Relaxed structures: Ba2Au3Sn4Ge

One point defect at a time was put into Ba2Au3Sn4Ge: Ge-on-Sn antisite (site 1 of 3); Sn-on-Au antisite (5-fold site). The perfect cell has 30 atoms. Its lattice was held, and the atoms relaxed.

A neutral Ge-on-Sn antisite (site 1 of 3) in Ba2Au3Sn4Ge (P-4m2), 30-atom cell, relaxed in r2SCAN:
{"group": "C222", "cell": {"a": 6.891, "b": 20.673, "c": 11.165}, "sites": [["Au", "2a", 0, 0, 0], ["Au", "4g", 0, 0.3345, 0], ["Au", "4k", 0.25, 0.25, 0.629], ["Au", "8l", 0.2397, 0.4199, 0.3765], ["Ba", "4k", 0.25, 0.25, 0.2436], ["Ba", "8l", 0.2478, 0.4174, 0.7521], ["Ge", "2b", 0, 0.5, 0], ["Ge", "2c", 0, 0.5, 0.5], ["Ge", "4g", 0, 0.1655, 0], ["Sn", "2d", 0, 0, 0.5], ["Sn", "4h", 0, 0.1658, 0.5], ["Sn", "4h", 0, 0.333, 0.5], ["Sn", "4k", 0.25, 0.25, 0.8748], ["Sn", "8l", 0.2498, 0.0828, 0.1289]]}

A neutral Ge-on-Sn antisite (site 1 of 3) in Ba2Au3Sn4Ge (P-4m2), 30-atom cell, relaxed in PBEsol:
{"group": "C222", "cell": {"a": 6.815, "b": 20.445, "c": 11.08}, "sites": [["Au", "2a", 0, 0, 0], ["Au", "4g", 0, 0.3346, 0], ["Au", "4k", 0.25, 0.25, 0.6294], ["Au", "8l", 0.2392, 0.4201, 0.3759], ["Ba", "4k", 0.25, 0.25, 0.2437], ["Ba", "8l", 0.2481, 0.4172, 0.7522], ["Ge", "2b", 0, 0.5, 0], ["Ge", "2c", 0, 0.5, 0.5], ["Ge", "4g", 0, 0.1654, 0], ["Sn", "2d", 0, 0, 0.5], ["Sn", "4h", 0, 0.1656, 0.5], ["Sn", "4h", 0, 0.333, 0.5], ["Sn", "4k", 0.25, 0.25, 0.8739], ["Sn", "8l", 0.2498, 0.0828, 0.1301]]}

A neutral Sn-on-Au antisite (5-fold site) in Ba2Au3Sn4Ge (P-4m2), 30-atom cell, relaxed in r2SCAN:
30
Lattice="4.8726 -4.8726 0 4.8726 9.7453 0 0 0 11.1654" pbc="T T T"
Au 4.871 -4.817 0.026
Ge 2.436 2.436 0.025
Au 4.875 4.817 0.026
Sn 2.438 -0.044 1.392
Sn 7.308 0.044 1.392
Sn 7.309 4.873 1.429
Ba 4.928 -2.408 2.667
Ba 4.818 2.408 2.667
Ba 4.873 7.309 2.733
Au 2.459 0.012 4.125
Au 7.286 -0.012 4.125
Au 7.309 4.873 4.163
Sn 4.896 -4.761 5.505
Sn 2.551 -2.419 5.519
Sn 7.194 2.419 5.519
Sn 4.849 4.761 5.505
Sn 4.873 0 5.581
Sn 2.436 2.436 5.575
Au 4.912 -2.412 7.039
Au 4.833 2.412 7.039
Sn 4.873 7.309 7.067
Ba 2.451 -0.007 8.467
Ba 7.294 0.007 8.467
Ba 7.309 4.873 8.477
Sn 4.931 -2.419 9.746
Sn 4.814 2.419 9.746
Sn 4.873 7.309 9.987
Ge 2.547 -2.474 11.162
Au 4.873 0 11.152
Ge 7.198 2.474 11.162

A neutral Sn-on-Au antisite (5-fold site) in Ba2Au3Sn4Ge (P-4m2), 30-atom cell, relaxed in PBEsol:
30
Lattice="4.8188 -4.8188 0 4.8188 9.6377 0 0 0 11.0799" pbc="T T T"
Au 4.815 -4.744 0.025
Ge 2.409 2.409 0.032
Au 4.822 4.744 0.025
Sn 2.411 -0.045 1.391
Sn 7.227 0.045 1.391
Sn 7.228 4.819 1.427
Ba 4.872 -2.38 2.655
Ba 4.765 2.38 2.655
Ba 4.819 7.228 2.7
Au 2.434 0.013 4.088
Au 7.204 -0.013 4.088
Au 7.228 4.819 4.12
Sn 4.841 -4.728 5.459
Sn 2.506 -2.394 5.475
Sn 4.819 0 5.54
Sn 2.409 2.409 5.532
Sn 7.131 2.394 5.475
Sn 4.797 4.728 5.459
Au 4.85 -2.395 6.977
Au 4.788 2.395 6.977
Sn 4.819 7.228 7.047
Ba 2.419 -0.014 8.398
Ba 7.219 0.014 8.398
Ba 7.228 4.819 8.414
Sn 4.887 -2.384 9.65
Sn 4.751 2.384 9.65
Sn 4.819 7.228 9.931
Ge 2.535 -2.445 11.076
Au 4.819 0 11.07
Ge 7.103 2.445 11.076
